Computed properties of TiWPt2Al4 (Pmm2)

The starting structure is that of TiAl3 (Pm-3m), with 1/3 of the Al replaced by Pt and 1/2 of the Ti replaced by W in one ordered arrangement.

r2SCAN: meta-GGA DFT (VASP), gave the structure
HSE06: hybrid DFT (VASP), at the r2SCAN geometry
PET-MAD-S 1.6: machine-learned potential, relaxed for itself

Computing times, on virtual CPUs of a shared Intel Xeon server
Method | k-points | One run
r2SCAN (VASP) | 10×10×5 | not given
r2SCAN (GPAW) | 10×10×5 | 4.1 min on 8 CPUs
rMS-RPBEl (VASP) | 10×10×5 | not given
HSE06 (VASP) | 8×8×4 | not given
PET-MAD-S 1.6 | n/a | under 1 s on 1 CPU
PBEsol+DMFT (w2dynamics) | 10×8×4 | not given
One run is the wall time to compute the 8-atom cell from scratch, at fixed geometry with those k-points, plus any analysis of its bands, orbitals and charges, which differs between methods. HSE06 (VASP) takes its exact exchange from every second k-point along each axis. DMFT's k-points and times are for primitive cells, which can have fewer atoms, and one run covers its bands and all the iterations of its loop.

HSE06 tends to make a metal's bands too wide and its moments too large, so a GGA is often nearer to measurement. The density of states is a broadened average over interpolated bands, and can be 20% or more from the value at the Fermi level itself. The k-mesh alone can make changes of about 3% in the density of states, so its trend here is hardly resolved.

Method | Formation energy (eV/atom) | Volume per atom (Å³) | Bulk modulus (GPa) | Density of states at E_F (states/eV per atom)
r2SCAN | −0.517 | 15.15 | n/a | 0.46
HSE06 | n/a | n/a | n/a | 0.30
PET-MAD-S 1.6 | −0.528 | 15.18 | 162 | n/a

It has no band gap in r2SCAN, and the states at the Fermi level are mainly W d, Pt d and Ti d. It has none in HSE06 either. The force field EAM disagrees on the volume per atom, giving 16.29 Å³. Dynamical mean-field theory (PBEsol+DMFT in w2dynamics; U = 3.7 eV and J = 0.57 eV on Ti d) describes the paramagnet at 600 K. Such results depend on U and J. The paramagnet is a Fermi liquid. It has a mass enhancement of 1.1 and no large unscreened d moment.

At 0 K, PET-MAD-S 1.6 finds no imaginary vibration in a supercell of 32 atoms.

{"space_group": "Pmm2 (No. 25)", "abc_angstrom": [3.864, 4.016, 7.814], "angles": [90, 90, 90], "sites": [["Al", "1d", 0.5, 0.5, 0.9838], ["Al", "1c", 0.5, 0, 0.2616], ["Al", "1b", 0, 0.5, 0.2612], ["Al", "1c", 0.5, 0, 0.7392], ["Ti", "1a", 0, 0, 0.0147], ["W", "1a", 0, 0, 0.4974], ["Pt", "1d", 0.5, 0.5, 0.4863], ["Pt", "1b", 0, 0.5, 0.7558]]}